Relaxed structures: K2AgBiI6

In K2AgBiI6, every Ag atom was replaced by Li, Cu, In or Au. Each began in the structure of K2AgBiI6, and the atoms and the lattice relaxed within its symmetry.

K2AgBiI6 (Fm-3m), unstable to distortion according to a learned potential, relaxed in PBEsol (VASP):
{"group": "Fm-3m", "cell": {"a": 11.881}, "sites": [["Ag", "4b", 0, 0, 0.5], ["Bi", "4a", 0, 0, 0], ["I", "24e", 0, 0, 0.2557], ["K", "8c", 0.25, 0.25, 0.25]]}

K2LiBiI6 (Fm-3m), unstable to distortion according to a learned potential, relaxed in PBEsol (VASP):
{"group": "Fm-3m", "cell": {"a": 11.814}, "sites": [["Bi", "4a", 0, 0, 0], ["I", "24e", 0, 0, 0.2562], ["K", "8c", 0.25, 0.25, 0.25], ["Li", "4b", 0, 0, 0.5]]}

K2CuBiI6 (Fm-3m), unstable to distortion according to a learned potential, relaxed in PBEsol (VASP):
{"group": "Fm-3m", "cell": {"a": 11.621}, "sites": [["Bi", "4a", 0, 0, 0], ["Cu", "4b", 0, 0, 0.5], ["I", "24e", 0, 0, 0.2621], ["K", "8c", 0.25, 0.25, 0.25]]}

K2AuBiI6 (Fm-3m), held on the lattice of K2AgBiI6, relaxed in PBEsol (VASP):
{"group": "Fm-3m", "cell": {"a": 11.881}, "sites": [["Au", "4b", 0, 0, 0.5], ["Bi", "4a", 0, 0, 0], ["I", "24e", 0, 0, 0.2571], ["K", "8c", 0.25, 0.25, 0.25]]}
